Relaxed structures: Nb3TeI7

In Nb3TeI7, every I atom was replaced by Cl or Br. Each began in the structure of Nb3TeI7, and the atoms and the lattice relaxed within its symmetry.

Nb3TeCl7 (P3m1), relaxed in rev-vdW-DF2 (VASP):
{"group": "P3m1", "cell": {"a": 6.868, "c": 6.546}, "sites": [["Cl", "1b", "1/3", "2/3", 0.7841], ["Cl", "3d", 0.0005, 0.5003, 0.1974], ["Cl", "3d", 0.3354, 0.1677, 0.7583], ["Nb", "3d", 0.1407, 0.2813, 0.9967], ["Te", "1a", 0, 0, 0.3212]]}

Nb3TeBr7 (P3m1), relaxed in rev-vdW-DF2 (VASP):
{"group": "P3m1", "cell": {"a": 7.178, "c": 6.658}, "sites": [["Br", "1b", "1/3", "2/3", 0.7811], ["Br", "3d", 0.3386, 0.1693, 0.7454], ["Br", "3d", 0.5008, 0.0016, 0.2121], ["Nb", "3d", 0.1371, 0.2742, 0.9983], ["Te", "1a", 0, 0, 0.3141]]}

Nb3TeBr7 (P3m1), held on the lattice of Nb3TeI7, relaxed in r2SCAN+D3(BJ) (VASP):
{"group": "P3m1", "cell": {"a": 7.667, "c": 6.947}, "sites": [["Br", "1b", "1/3", "2/3", 0.7978], ["Br", "3d", 0.0076, 0.5038, 0.1902], ["Br", "3d", 0.3207, 0.1604, 0.7656], ["Nb", "3d", 0.1341, 0.2681, 0.0005], ["Te", "1a", 0, 0, 0.2957]]}

Nb3TeBr7 (P3m1), held on the lattice of Nb3TeI7, relaxed in rev-vdW-DF2 (VASP):
{"group": "P3m1", "cell": {"a": 7.646, "c": 6.89}, "sites": [["Br", "1b", "1/3", "2/3", 0.7973], ["Br", "3d", 0.007, 0.5035, 0.1931], ["Br", "3d", 0.3219, 0.161, 0.762], ["Nb", "3d", 0.1348, 0.2697, 0.0001], ["Te", "1a", 0, 0, 0.2995]]}
